Relaxed structures: MgCd3Se2Te2

One point defect at a time was put into MgCd3Se2Te2: Mg vacancy (next to 3 Se and 1 Te); Te vacancy (site 3 of 4); Te interstitial. The perfect cell has 48 atoms. Its lattice was held, and the atoms relaxed.

MgCd3Se2Te2 (P3m1), relaxed in r2SCAN+D3(BJ)-ATM:
{"group": "P3m1", "cell": {"a": 4.447, "c": 29.035}, "sites": [["Cd", "1b", "1/3", "2/3", 0.5081], ["Cd", "1b", "1/3", "2/3", 0.7447], ["Cd", "1b", "1/3", "2/3", 0.9963], ["Cd", "1c", "2/3", "1/3", 0.3734], ["Cd", "1c", "2/3", "1/3", 0.6265], ["Cd", "1c", "2/3", "1/3", 0.8626], ["Mg", "1b", "1/3", "2/3", 0.2599], ["Mg", "1c", "2/3", "1/3", 0.1297], ["Se", "1b", "1/3", "2/3", 0.6531], ["Se", "1c", "2/3", "1/3", 0.2822], ["Se", "1c", "2/3", "1/3", 0.535], ["Se", "1c", "2/3", "1/3", 0.7714], ["Te", "1b", "1/3", "2/3", 0.1637], ["Te", "1b", "1/3", "2/3", 0.4105], ["Te", "1b", "1/3", "2/3", 0.8994], ["Te", "1c", "2/3", "1/3", 0.0336]]}

A neutral Mg vacancy (next to 3 Se and 1 Te) in MgCd3Se2Te2 (P3m1), 48-atom cell, spin-polarized, relaxed in r2SCAN:
{"group": "P31m", "cell": {"a": 7.736, "c": 29.174}, "sites": [["Cd", "1a", 0, 0, 0.5057], ["Cd", "1a", 0, 0, 0.745], ["Cd", "1a", 0, 0, 0.995], ["Cd", "2b", "1/3", "2/3", 0.5074], ["Cd", "2b", "1/3", "2/3", 0.7441], ["Cd", "2b", "1/3", "2/3", 0.999], ["Cd", "3c", 0, 0.6636, 0.8629], ["Cd", "3c", 0, 0.6649, 0.3685], ["Cd", "3c", 0, 0.6675, 0.6258], ["Mg", "2b", "1/3", "2/3", 0.2585], ["Mg", "3c", 0, 0.6794, 0.1335], ["Se", "1a", 0, 0, 0.6538], ["Se", "2b", "1/3", "2/3", 0.653], ["Se", "3c", 0, 0.6432, 0.2808], ["Se", "3c", 0, 0.6659, 0.772], ["Se", "3c", 0, 0.6678, 0.5346], ["Te", "1a", 0, 0, 0.1738], ["Te", "1a", 0, 0, 0.4082], ["Te", "1a", 0, 0, 0.8986], ["Te", "2b", "1/3", "2/3", 0.1612], ["Te", "2b", "1/3", "2/3", 0.4102], ["Te", "2b", "1/3", "2/3", 0.9013], ["Te", "3c", 0, 0.671, 0.0351]]}

A neutral Mg vacancy (next to 3 Se and 1 Te) in MgCd3Se2Te2 (P3m1), 48-atom cell, spin-polarized, relaxed in PBEsol:
{"group": "P31m", "cell": {"a": 7.679, "c": 28.913}, "sites": [["Cd", "1a", 0, 0, 0.5054], ["Cd", "1a", 0, 0, 0.745], ["Cd", "1a", 0, 0, 0.9943], ["Cd", "2b", "1/3", "2/3", 0.5064], ["Cd", "2b", "1/3", "2/3", 0.7441], ["Cd", "2b", "1/3", "2/3", 0.9998], ["Cd", "3c", 0, 0.6625, 0.8631], ["Cd", "3c", 0, 0.666, 0.3676], ["Cd", "3c", 0, 0.6674, 0.6254], ["Mg", "2b", "1/3", "2/3", 0.2596], ["Mg", "3c", 0, 0.6865, 0.1345], ["Se", "1a", 0, 0, 0.6534], ["Se", "2b", "1/3", "2/3", 0.6527], ["Se", "3c", 0, 0.6557, 0.2795], ["Se", "3c", 0, 0.6657, 0.7721], ["Se", "3c", 0, 0.6673, 0.5339], ["Te", "1a", 0, 0, 0.1805], ["Te", "1a", 0, 0, 0.408], ["Te", "1a", 0, 0, 0.8981], ["Te", "2b", "1/3", "2/3", 0.1614], ["Te", "2b", "1/3", "2/3", 0.409], ["Te", "2b", "1/3", "2/3", 0.9019], ["Te", "3c", 0, 0.6727, 0.0354]]}

A neutral Mg vacancy (next to 3 Se and 1 Te) in MgCd3Se2Te2 (P3m1), 48-atom cell, spin-polarized, relaxed in r2SCAN+D3(BJ)-ATM:
{"group": "P31m", "cell": {"a": 7.702, "c": 29.035}, "sites": [["Cd", "1a", 0, 0, 0.5056], ["Cd", "1a", 0, 0, 0.7451], ["Cd", "1a", 0, 0, 0.9946], ["Cd", "2b", "1/3", "2/3", 0.5068], ["Cd", "2b", "1/3", "2/3", 0.7441], ["Cd", "2b", "1/3", "2/3", 0], ["Cd", "3c", 0, 0.6624, 0.8631], ["Cd", "3c", 0, 0.6661, 0.3676], ["Cd", "3c", 0, 0.6675, 0.6256], ["Mg", "2b", "1/3", "2/3", 0.2585], ["Mg", "3c", 0, 0.6818, 0.1343], ["Se", "1a", 0, 0, 0.6537], ["Se", "2b", "1/3", "2/3", 0.6529], ["Se", "3c", 0, 0.6484, 0.2796], ["Se", "3c", 0, 0.6656, 0.7721], ["Se", "3c", 0, 0.6675, 0.5343], ["Te", "1a", 0, 0, 0.1766], ["Te", "1a", 0, 0, 0.4081], ["Te", "1a", 0, 0, 0.8984], ["Te", "2b", "1/3", "2/3", 0.161], ["Te", "2b", "1/3", "2/3", 0.4094], ["Te", "2b", "1/3", "2/3", 0.9021], ["Te", "3c", 0, 0.6725, 0.0359]]}

A neutral Te vacancy (site 3 of 4) in MgCd3Se2Te2 (P3m1), 48-atom cell, relaxed in r2SCAN:
{"group": "P31m", "cell": {"a": 7.736, "c": 29.174}, "sites": [["Cd", "1a", 0, 0, 0.5066], ["Cd", "1a", 0, 0, 0.7464], ["Cd", "1a", 0, 0, 0.9951], ["Cd", "2b", "1/3", "2/3", 0.0043], ["Cd", "2b", "1/3", "2/3", 0.5048], ["Cd", "2b", "1/3", "2/3", 0.7453], ["Cd", "3c", 0, 0.66, 0.8656], ["Cd", "3c", 0, 0.6669, 0.6256], ["Cd", "3c", 0, 0.6707, 0.3689], ["Mg", "1a", 0, 0, 0.2472], ["Mg", "2b", "1/3", "2/3", 0.2555], ["Mg", "3c", 0, 0.7157, 0.1366], ["Se", "1a", 0, 0, 0.6539], ["Se", "2b", "1/3", "2/3", 0.6533], ["Se", "3c", 0, 0.6653, 0.7737], ["Se", "3c", 0, 0.6657, 0.5334], ["Se", "3c", 0, 0.6726, 0.2769], ["Te", "1a", 0, 0, 0.4083], ["Te", "1a", 0, 0, 0.899], ["Te", "2b", "1/3", "2/3", 0.1603], ["Te", "2b", "1/3", "2/3", 0.406], ["Te", "2b", "1/3", "2/3", 0.9053], ["Te", "3c", 0, 0.677, 0.0393]]}

A neutral Te vacancy (site 3 of 4) in MgCd3Se2Te2 (P3m1), 48-atom cell, relaxed in PBEsol:
{"group": "P31m", "cell": {"a": 7.679, "c": 28.913}, "sites": [["Cd", "1a", 0, 0, 0.5065], ["Cd", "1a", 0, 0, 0.7467], ["Cd", "1a", 0, 0, 0.9946], ["Cd", "2b", "1/3", "2/3", 0.0048], ["Cd", "2b", "1/3", "2/3", 0.5044], ["Cd", "2b", "1/3", "2/3", 0.7455], ["Cd", "3c", 0, 0.6593, 0.866], ["Cd", "3c", 0, 0.6669, 0.6256], ["Cd", "3c", 0, 0.6712, 0.3688], ["Mg", "1a", 0, 0, 0.246], ["Mg", "2b", "1/3", "2/3", 0.2556], ["Mg", "3c", 0, 0.7203, 0.1372], ["Se", "1a", 0, 0, 0.654], ["Se", "2b", "1/3", "2/3", 0.6533], ["Se", "3c", 0, 0.6651, 0.774], ["Se", "3c", 0, 0.6656, 0.5331], ["Se", "3c", 0, 0.6733, 0.2768], ["Te", "1a", 0, 0, 0.4083], ["Te", "1a", 0, 0, 0.8986], ["Te", "2b", "1/3", "2/3", 0.1597], ["Te", "2b", "1/3", "2/3", 0.4056], ["Te", "2b", "1/3", "2/3", 0.9058], ["Te", "3c", 0, 0.6782, 0.0393]]}

A neutral Te vacancy (site 3 of 4) in MgCd3Se2Te2 (P3m1), 48-atom cell, relaxed in r2SCAN+D3(BJ)-ATM:
{"group": "P31m", "cell": {"a": 7.702, "c": 29.035}, "sites": [["Cd", "1a", 0, 0, 0.5066], ["Cd", "1a", 0, 0, 0.7466], ["Cd", "1a", 0, 0, 0.9947], ["Cd", "2b", "1/3", "2/3", 0.005], ["Cd", "2b", "1/3", "2/3", 0.5044], ["Cd", "2b", "1/3", "2/3", 0.7454], ["Cd", "3c", 0, 0.6589, 0.8658], ["Cd", "3c", 0, 0.6669, 0.6256], ["Cd", "3c", 0, 0.6713, 0.3684], ["Mg", "1a", 0, 0, 0.2458], ["Mg", "2b", "1/3", "2/3", 0.2555], ["Mg", "3c", 0, 0.718, 0.1372], ["Se", "1a", 0, 0, 0.6539], ["Se", "2b", "1/3", "2/3", 0.6532], ["Se", "3c", 0, 0.6651, 0.7738], ["Se", "3c", 0, 0.6655, 0.5332], ["Se", "3c", 0, 0.6733, 0.2764], ["Te", "1a", 0, 0, 0.4084], ["Te", "1a", 0, 0, 0.8987], ["Te", "2b", "1/3", "2/3", 0.1601], ["Te", "2b", "1/3", "2/3", 0.4056], ["Te", "2b", "1/3", "2/3", 0.906], ["Te", "3c", 0, 0.6782, 0.0398]]}

A neutral Te interstitial in MgCd3Se2Te2 (P3m1), 48-atom cell, relaxed in r2SCAN:
49
Lattice="0 -7.7361 0 -6.6996 3.868 0 0 0 -29.174" pbc="T T T"
Cd -0.127 -5.212 -28.975
Cd -2.317 -1.289 -29
Cd -4.527 2.523 -29.006
Te -0.101 -5.146 -26.168
Te -2.323 -1.263 -26.185
Te -4.551 2.589 -26.192
Cd -4.555 -2.566 -25.142
Cd -0.09 -2.555 -25.136
Cd -2.332 1.307 -25.108
Se -2.328 -6.388 -22.471
Se -4.559 -2.527 -22.493
Se -0.088 -2.523 -22.488
Cd -4.56 -5.099 -21.707
Cd -0.089 -5.102 -21.723
Cd -2.326 -1.235 -21.735
Se -4.554 -5.069 -19.053
Se -0.096 -5.073 -19.069
Se -2.325 -1.19 -19.085
Cd -2.321 -6.362 -18.278
Cd -4.549 -2.477 -18.323
Cd -0.105 -2.489 -18.329
Se -0.116 -2.463 -15.68
Se -4.532 -2.44 -15.673
Se -2.318 -6.335 -15.62
Cd -4.583 -5.028 -14.971
Cd -0.063 -5.033 -14.9
Cd -2.314 -1.179 -14.803
Te -0.03 -4.961 -12.073
Te -4.704 -4.949 -12.149
Te -2.303 -1.124 -11.965
Cd -2.393 -6.162 -11.258
Cd -4.549 -2.438 -10.955
Cd -0.085 -2.438 -10.845
Te -2.448 -5.453 -8.483
Se -0.942 0.181 -8.351
Se -4.211 -2.544 -8.299
Se -6.416 1.015 -8.243
Mg -6.414 -1.458 -7.473
Mg -4.964 -4.854 -7.338
Mg -1.955 -1.898 -7.329
Te -0.048 -5.229 -4.697
Te -2.324 -1.427 -4.616
Te -4.593 2.527 -4.613
Mg -2.301 1.209 -3.793
Mg -4.573 -2.652 -3.597
Mg -0.088 -2.68 -3.617
Te -2.319 1.255 -0.976
Te -4.562 -2.608 -0.831
Te -0.089 -2.626 -0.846

A neutral Te interstitial in MgCd3Se2Te2 (P3m1), 48-atom cell, relaxed in PBEsol:
49
Lattice="0 -7.6787 0 -6.65 3.8394 0 0 0 -28.9129" pbc="T T T"
Cd -0.142 -5.178 -28.699
Cd -2.302 -1.259 -28.728
Cd -4.484 2.502 -28.744
Te -4.515 2.567 -25.956
Te -0.11 -5.11 -25.921
Te -2.31 -1.246 -25.941
Cd -4.523 -2.548 -24.923
Cd -0.09 -2.534 -24.918
Cd -2.321 1.299 -24.864
Se -2.316 -6.339 -22.251
Se -4.53 -2.509 -22.294
Se -0.091 -2.503 -22.29
Cd -4.537 -5.057 -21.509
Cd -0.088 -5.06 -21.53
Cd -2.313 -1.231 -21.542
Se -4.531 -5.024 -18.874
Se -0.097 -5.027 -18.896
Se -2.313 -1.181 -18.912
Cd -4.521 -2.452 -18.15
Cd -0.111 -2.466 -18.152
Cd -2.309 -6.31 -18.133
Se -2.301 -6.278 -15.496
Se -4.499 -2.407 -15.518
Se -0.119 -2.433 -15.521
Cd -4.541 -4.983 -14.846
Cd -0.074 -4.991 -14.764
Cd -2.299 -1.146 -14.66
Te -4.645 -4.906 -12.051
Te -0.05 -4.918 -11.964
Te -2.285 -1.042 -11.849
Cd -2.379 -6.06 -11.036
Cd -4.505 -2.399 -10.923
Cd -0.095 -2.391 -10.815
Te -2.435 -5.42 -8.29
Se -4.115 -2.578 -8.3
Se -0.911 0.126 -8.279
Se -6.299 0.963 -8.264
Mg -6.309 -1.481 -7.452
Mg -5.053 -4.76 -7.264
Mg -1.87 -2.009 -7.273
Te -0.037 -5.191 -4.692
Te -2.317 -1.445 -4.598
Te -4.58 2.501 -4.573
Mg -2.281 1.188 -3.804
Mg -0.101 -2.675 -3.557
Mg -4.552 -2.642 -3.538
Te -2.302 1.249 -0.985
Te -4.531 -2.581 -0.786
Te -0.093 -2.606 -0.8

A neutral Te interstitial in MgCd3Se2Te2 (P3m1), 48-atom cell, relaxed in r2SCAN+D3(BJ)-ATM:
49
Lattice="0 -7.7019 0 -6.67 3.8509 0 0 0 -29.0346" pbc="T T T"
Cd -2.306 -1.275 -28.864
Cd -4.502 2.511 -28.876
Cd -0.132 -5.191 -28.838
Te -2.313 -1.255 -26.062
Te -4.529 2.577 -26.074
Te -0.103 -5.124 -26.045
Cd -4.534 -2.556 -25.024
Cd -0.088 -2.543 -25.018
Cd -2.323 1.302 -24.981
Se -2.319 -6.36 -22.357
Se -4.539 -2.518 -22.385
Se -0.087 -2.513 -22.381
Cd -4.542 -5.077 -21.6
Cd -0.088 -5.08 -21.62
Cd -2.316 -1.233 -21.633
Se -0.097 -5.051 -18.976
Se -4.537 -5.048 -18.956
Se -2.316 -1.187 -18.993
Cd -2.312 -6.337 -18.192
Cd -4.531 -2.467 -18.233
Cd -0.107 -2.48 -18.238
Se -0.119 -2.452 -15.598
Se -4.512 -2.428 -15.592
Se -2.309 -6.31 -15.544
Cd -4.562 -5.007 -14.903
Cd -0.066 -5.013 -14.826
Cd -2.305 -1.173 -14.722
Te -4.69 -4.921 -12.092
Te -0.045 -4.934 -12.012
Te -2.304 -1.102 -11.9
Cd -2.396 -6.12 -11.168
Cd -4.541 -2.42 -10.905
Cd -0.096 -2.417 -10.798
Te -2.434 -5.435 -8.4
Se -4.165 -2.535 -8.266
Se -0.921 0.166 -8.313
Se -6.352 0.993 -8.218
Mg -6.363 -1.46 -7.443
Mg -4.972 -4.809 -7.3
Mg -1.912 -1.923 -7.297
Te -0.045 -5.201 -4.683
Te -2.316 -1.422 -4.607
Te -4.579 2.519 -4.594
Mg -2.292 1.205 -3.798
Mg -0.093 -2.666 -3.6
Mg -4.554 -2.638 -3.58
Te -2.308 1.25 -0.993
Te -4.542 -2.593 -0.829
Te -0.09 -2.614 -0.844
